Relaxed structures: C6H6Cl6FeO9Ru2

Hydrostatic pressure was applied to C6H6Cl6FeO9Ru2. The atoms and the lattice relaxed at each pressure.

C6H6Cl6FeO9Ru2 (P-1), spin-polarized, relaxed in r2SCAN+rVV10:
{"group": "P-1", "cell": {"a": 6.741, "b": 11.694, "c": 12.412, "alpha": 103.54, "beta": 99.84, "gamma": 96.61}, "sites": [["C", "2i", 0.0243, 0.2862, 0.5999], ["C", "2i", 0.0944, 0.0256, 0.3517], ["C", "2i", 0.1604, 0.041, 0.8468], ["C", "2i", 0.2297, 0.567, 0.4625], ["C", "2i", 0.2465, 0.0364, 0.1632], ["C", "2i", 0.3819, 0.7829, 0.4363], ["Cl", "2i", 0.0334, 0.5241, 0.7814], ["Cl", "2i", 0.0372, 0.8097, 0.9242], ["Cl", "2i", 0.1409, 0.7522, 0.1978], ["Cl", "2i", 0.2294, 0.8168, 0.6843], ["Cl", "2i", 0.2684, 0.2796, 0.3313], ["Cl", "2i", 0.4608, 0.5591, 0.2643], ["Fe", "2i", 0.2381, 0.3628, 0.1636], ["H", "2i", 0.1093, 0.3674, 0.9416], ["H", "2i", 0.2599, 0.4889, 0.0044], ["H", "2i", 0.3265, 0.6795, 0.0832], ["H", "2i", 0.4229, 0.7377, 0.8041], ["H", "2i", 0.4353, 0.6939, 0.9168], ["H", "2i", 0.478, 0.3684, 0.9476], ["O", "2i", 0.1265, 0.9797, 0.4227], ["O", "2i", 0.1557, 0.2436, 0.5708], ["O", "2i", 0.2252, 0.4041, 0.0038], ["O", "2i", 0.2465, 0.5193, 0.5327], ["O", "2i", 0.2799, 0.1232, 0.8894], ["O", "2i", 0.3739, 0.0041, 0.1211], ["O", "2i", 0.3791, 0.6315, 0.0221], ["O", "2i", 0.4842, 0.2817, 0.1357], ["O", "2i", 0.4928, 0.8665, 0.486], ["Ru", "2i", 0.0344, 0.0954, 0.2312], ["Ru", "2i", 0.1943, 0.6478, 0.3473]]}

C6H6Cl6FeO9Ru2 (P-1), spin-polarized, relaxed in rVV10:
{"group": "P-1", "cell": {"a": 6.775, "b": 11.831, "c": 12.487, "alpha": 103.58, "beta": 99.86, "gamma": 96.6}, "sites": [["C", "2i", 0.0272, 0.2864, 0.6004], ["C", "2i", 0.0922, 0.0249, 0.3524], ["C", "2i", 0.1656, 0.0419, 0.8477], ["C", "2i", 0.2313, 0.5675, 0.4638], ["C", "2i", 0.2454, 0.0348, 0.1625], ["C", "2i", 0.3827, 0.7843, 0.4367], ["Cl", "2i", 0.0318, 0.5253, 0.7816], ["Cl", "2i", 0.0368, 0.8098, 0.925], ["Cl", "2i", 0.1394, 0.7513, 0.196], ["Cl", "2i", 0.2337, 0.8163, 0.6848], ["Cl", "2i", 0.268, 0.2786, 0.3315], ["Cl", "2i", 0.4637, 0.5587, 0.265], ["Fe", "2i", 0.2403, 0.3619, 0.1628], ["H", "2i", 0.1114, 0.3664, 0.9391], ["H", "2i", 0.261, 0.4888, 0.0029], ["H", "2i", 0.3268, 0.679, 0.0841], ["H", "2i", 0.4194, 0.739, 0.8036], ["H", "2i", 0.4305, 0.6939, 0.9165], ["H", "2i", 0.4775, 0.3692, 0.9501], ["O", "2i", 0.1257, 0.9796, 0.4239], ["O", "2i", 0.1602, 0.2444, 0.5721], ["O", "2i", 0.2292, 0.4033, 0.001], ["O", "2i", 0.2487, 0.5193, 0.5337], ["O", "2i", 0.2861, 0.1238, 0.8905], ["O", "2i", 0.3732, 0.0027, 0.1203], ["O", "2i", 0.3774, 0.6309, 0.0216], ["O", "2i", 0.4879, 0.281, 0.1358], ["O", "2i", 0.4934, 0.8683, 0.4859], ["Ru", "2i", 0.0318, 0.0942, 0.2308], ["Ru", "2i", 0.1948, 0.6482, 0.3479]]}

C6H6Cl6FeO9Ru2 (P-1), at 0.5 GPa, spin-polarized, relaxed in r2SCAN+rVV10:
{"group": "P-1", "cell": {"a": 6.644, "b": 11.603, "c": 12.305, "alpha": 103.35, "beta": 99.67, "gamma": 97.01}, "sites": [["C", "2i", 0.0249, 0.2859, 0.5984], ["C", "2i", 0.0939, 0.0224, 0.3526], ["C", "2i", 0.1637, 0.0448, 0.8467], ["C", "2i", 0.2319, 0.5668, 0.4645], ["C", "2i", 0.2483, 0.036, 0.1624], ["C", "2i", 0.3865, 0.7847, 0.4372], ["Cl", "2i", 0.0365, 0.5246, 0.781], ["Cl", "2i", 0.0417, 0.8109, 0.9245], ["Cl", "2i", 0.1431, 0.7544, 0.1984], ["Cl", "2i", 0.234, 0.82, 0.6821], ["Cl", "2i", 0.2684, 0.2799, 0.3333], ["Cl", "2i", 0.4652, 0.5599, 0.2632], ["Fe", "2i", 0.2382, 0.3626, 0.1637], ["H", "2i", 0.107, 0.366, 0.9399], ["H", "2i", 0.2588, 0.4896, 0.0032], ["H", "2i", 0.3274, 0.6804, 0.0841], ["H", "2i", 0.4214, 0.7395, 0.8025], ["H", "2i", 0.4321, 0.6958, 0.9167], ["H", "2i", 0.4764, 0.3684, 0.9497], ["O", "2i", 0.1256, 0.9755, 0.4237], ["O", "2i", 0.1579, 0.2428, 0.5694], ["O", "2i", 0.2243, 0.4038, 0.0025], ["O", "2i", 0.2481, 0.5191, 0.5356], ["O", "2i", 0.2843, 0.1284, 0.8892], ["O", "2i", 0.377, 0.0047, 0.119], ["O", "2i", 0.3779, 0.6319, 0.0215], ["O", "2i", 0.4852, 0.2795, 0.1362], ["O", "2i", 0.498, 0.8699, 0.4864], ["Ru", "2i", 0.033, 0.0935, 0.2317], ["Ru", "2i", 0.1963, 0.6481, 0.3482]]}

C6H6Cl6FeO9Ru2 (P-1), at 0.5 GPa, spin-polarized, relaxed in rVV10:
{"group": "P-1", "cell": {"a": 6.678, "b": 11.74, "c": 12.375, "alpha": 103.34, "beta": 99.67, "gamma": 97.05}, "sites": [["C", "2i", 0.0273, 0.2859, 0.5989], ["C", "2i", 0.0915, 0.0214, 0.3531], ["C", "2i", 0.1695, 0.046, 0.8476], ["C", "2i", 0.2337, 0.5675, 0.4659], ["C", "2i", 0.2465, 0.0346, 0.1614], ["C", "2i", 0.3878, 0.7863, 0.4372], ["Cl", "2i", 0.0355, 0.5256, 0.7807], ["Cl", "2i", 0.0425, 0.8108, 0.9253], ["Cl", "2i", 0.1419, 0.7537, 0.1966], ["Cl", "2i", 0.2391, 0.8202, 0.6826], ["Cl", "2i", 0.267, 0.2789, 0.3336], ["Cl", "2i", 0.4679, 0.5595, 0.2638], ["Fe", "2i", 0.2396, 0.3619, 0.163], ["H", "2i", 0.1083, 0.3652, 0.9376], ["H", "2i", 0.2593, 0.4896, 0.0017], ["H", "2i", 0.3276, 0.68, 0.0847], ["H", "2i", 0.4191, 0.7408, 0.8019], ["H", "2i", 0.4284, 0.6958, 0.9163], ["H", "2i", 0.476, 0.3692, 0.9517], ["O", "2i", 0.1247, 0.9751, 0.4248], ["O", "2i", 0.162, 0.2435, 0.5709], ["O", "2i", 0.2273, 0.4032, 0.0001], ["O", "2i", 0.2503, 0.5191, 0.5367], ["O", "2i", 0.2911, 0.1293, 0.8899], ["O", "2i", 0.3758, 0.0038, 0.1177], ["O", "2i", 0.3766, 0.6314, 0.0211], ["O", "2i", 0.4878, 0.279, 0.1365], ["O", "2i", 0.499, 0.8719, 0.4857], ["Ru", "2i", 0.0296, 0.0921, 0.2313], ["Ru", "2i", 0.1971, 0.6486, 0.3488]]}

C6H6Cl6FeO9Ru2 (P-1), at 1 GPa, spin-polarized, relaxed in r2SCAN+rVV10:
{"group": "P-1", "cell": {"a": 6.559, "b": 11.536, "c": 12.217, "alpha": 103.09, "beta": 99.35, "gamma": 97.48}, "sites": [["C", "2i", 0.0245, 0.2867, 0.5972], ["C", "2i", 0.0932, 0.0196, 0.3532], ["C", "2i", 0.1673, 0.0482, 0.8462], ["C", "2i", 0.2353, 0.566, 0.4655], ["C", "2i", 0.2494, 0.0354, 0.1613], ["C", "2i", 0.3913, 0.7857, 0.4366], ["Cl", "2i", 0.0382, 0.5255, 0.7807], ["Cl", "2i", 0.0453, 0.8122, 0.9249], ["Cl", "2i", 0.1451, 0.756, 0.1987], ["Cl", "2i", 0.2387, 0.8233, 0.6803], ["Cl", "2i", 0.268, 0.2798, 0.3346], ["Cl", "2i", 0.4698, 0.5604, 0.2611], ["Fe", "2i", 0.2388, 0.3621, 0.1634], ["H", "2i", 0.106, 0.3639, 0.9382], ["H", "2i", 0.2575, 0.4896, 0.0015], ["H", "2i", 0.3258, 0.6804, 0.084], ["H", "2i", 0.4202, 0.7412, 0.8013], ["H", "2i", 0.4283, 0.6972, 0.9164], ["H", "2i", 0.4769, 0.3688, 0.952], ["O", "2i", 0.1249, 0.9719, 0.4245], ["O", "2i", 0.1587, 0.2434, 0.568], ["O", "2i", 0.2241, 0.4029, 0.0011], ["O", "2i", 0.2515, 0.5184, 0.5375], ["O", "2i", 0.2891, 0.1328, 0.8883], ["O", "2i", 0.3752, 0.6317, 0.0204], ["O", "2i", 0.3792, 0.0051, 0.1167], ["O", "2i", 0.4867, 0.2777, 0.1367], ["O", "2i", 0.497, 0.1276, 0.5153], ["Ru", "2i", 0.0313, 0.0916, 0.2321], ["Ru", "2i", 0.199, 0.6476, 0.3484]]}

C6H6Cl6FeO9Ru2 (P-1), at 1 GPa, spin-polarized, relaxed in rVV10:
{"group": "P-1", "cell": {"a": 6.588, "b": 11.668, "c": 12.29, "alpha": 103.05, "beta": 99.32, "gamma": 97.53}, "sites": [["C", "2i", 0.0264, 0.2867, 0.5973], ["C", "2i", 0.0906, 0.0183, 0.3535], ["C", "2i", 0.1731, 0.0494, 0.847], ["C", "2i", 0.2376, 0.5666, 0.4668], ["C", "2i", 0.2475, 0.0343, 0.1601], ["C", "2i", 0.3932, 0.7874, 0.4363], ["Cl", "2i", 0.0374, 0.5264, 0.7801], ["Cl", "2i", 0.0466, 0.812, 0.9255], ["Cl", "2i", 0.1436, 0.7556, 0.1972], ["Cl", "2i", 0.244, 0.8237, 0.6805], ["Cl", "2i", 0.2666, 0.2786, 0.3347], ["Cl", "2i", 0.4726, 0.5601, 0.2614], ["Fe", "2i", 0.2401, 0.3614, 0.1628], ["H", "2i", 0.1068, 0.363, 0.9361], ["H", "2i", 0.2576, 0.4895, 0.0002], ["H", "2i", 0.3253, 0.68, 0.0845], ["H", "2i", 0.418, 0.7426, 0.8006], ["H", "2i", 0.4248, 0.6975, 0.9161], ["H", "2i", 0.4768, 0.3694, 0.9534], ["O", "2i", 0.1236, 0.9709, 0.4252], ["O", "2i", 0.1623, 0.2441, 0.5687], ["O", "2i", 0.2265, 0.4024, 0.9989], ["O", "2i", 0.2542, 0.5182, 0.5384], ["O", "2i", 0.2959, 0.1338, 0.8888], ["O", "2i", 0.3736, 0.6313, 0.0201], ["O", "2i", 0.3777, 0.0045, 0.1149], ["O", "2i", 0.489, 0.2768, 0.1368], ["O", "2i", 0.4951, 0.1256, 0.5166], ["Ru", "2i", 0.0278, 0.0902, 0.2316], ["Ru", "2i", 0.2, 0.6482, 0.349]]}

C6H6Cl6FeO9Ru2 (P-1), at 1.5 GPa, spin-polarized, relaxed in r2SCAN+rVV10:
{"group": "P-1", "cell": {"a": 6.478, "b": 11.481, "c": 12.141, "alpha": 102.75, "beta": 98.97, "gamma": 97.97}, "sites": [["C", "2i", 0.0233, 0.288, 0.5964], ["C", "2i", 0.0921, 0.0167, 0.3537], ["C", "2i", 0.1711, 0.0511, 0.8456], ["C", "2i", 0.2396, 0.5653, 0.4662], ["C", "2i", 0.2499, 0.0353, 0.1603], ["C", "2i", 0.3967, 0.7866, 0.4346], ["Cl", "2i", 0.0394, 0.5265, 0.78], ["Cl", "2i", 0.0491, 0.8131, 0.9249], ["Cl", "2i", 0.1466, 0.7574, 0.1987], ["Cl", "2i", 0.2441, 0.8269, 0.6783], ["Cl", "2i", 0.267, 0.2794, 0.3355], ["Cl", "2i", 0.4746, 0.5609, 0.2583], ["Fe", "2i", 0.2395, 0.3616, 0.1632], ["H", "2i", 0.1053, 0.3616, 0.9368], ["H", "2i", 0.256, 0.4893, 0.9999], ["H", "2i", 0.3226, 0.68, 0.0832], ["H", "2i", 0.4192, 0.7428, 0.7998], ["H", "2i", 0.4244, 0.6984, 0.9158], ["H", "2i", 0.4786, 0.3693, 0.9542], ["O", "2i", 0.1239, 0.968, 0.4249], ["O", "2i", 0.1591, 0.2448, 0.567], ["O", "2i", 0.224, 0.4019, 0.9998], ["O", "2i", 0.2556, 0.518, 0.5391], ["O", "2i", 0.294, 0.1367, 0.8873], ["O", "2i", 0.3715, 0.6312, 0.0189], ["O", "2i", 0.3806, 0.0058, 0.1144], ["O", "2i", 0.4879, 0.2758, 0.1373], ["O", "2i", 0.4913, 0.1253, 0.5192], ["Ru", "2i", 0.0291, 0.0898, 0.2325], ["Ru", "2i", 0.2022, 0.647, 0.3481]]}

C6H6Cl6FeO9Ru2 (P-1), at 1.5 GPa, spin-polarized, relaxed in rVV10:
{"group": "P-1", "cell": {"a": 6.516, "b": 11.611, "c": 12.212, "alpha": 102.83, "beta": 99.06, "gamma": 97.92}, "sites": [["C", "2i", 0.0259, 0.2875, 0.5962], ["C", "2i", 0.0903, 0.0162, 0.354], ["C", "2i", 0.1756, 0.0518, 0.8465], ["C", "2i", 0.2406, 0.5659, 0.4677], ["C", "2i", 0.249, 0.0342, 0.1592], ["C", "2i", 0.3973, 0.7882, 0.4358], ["Cl", "2i", 0.0387, 0.5271, 0.7799], ["Cl", "2i", 0.0493, 0.8129, 0.9258], ["Cl", "2i", 0.145, 0.7572, 0.1977], ["Cl", "2i", 0.2473, 0.826, 0.6788], ["Cl", "2i", 0.2668, 0.2789, 0.3358], ["Cl", "2i", 0.4764, 0.5607, 0.2594], ["Fe", "2i", 0.2409, 0.3612, 0.1624], ["H", "2i", 0.106, 0.3612, 0.9345], ["H", "2i", 0.2562, 0.4895, 0.9987], ["H", "2i", 0.3227, 0.68, 0.0844], ["H", "2i", 0.4165, 0.7436, 0.7995], ["H", "2i", 0.4216, 0.6986, 0.916], ["H", "2i", 0.4779, 0.3696, 0.9544], ["O", "2i", 0.1225, 0.9678, 0.4256], ["O", "2i", 0.163, 0.2448, 0.5674], ["O", "2i", 0.2263, 0.4017, 0.9977], ["O", "2i", 0.2569, 0.5175, 0.5401], ["O", "2i", 0.2994, 0.1371, 0.8879], ["O", "2i", 0.3708, 0.6312, 0.0193], ["O", "2i", 0.3801, 0.0051, 0.113], ["O", "2i", 0.4903, 0.2753, 0.1372], ["O", "2i", 0.4909, 0.1235, 0.5183], ["Ru", "2i", 0.027, 0.089, 0.232], ["Ru", "2i", 0.2023, 0.6478, 0.3491]]}
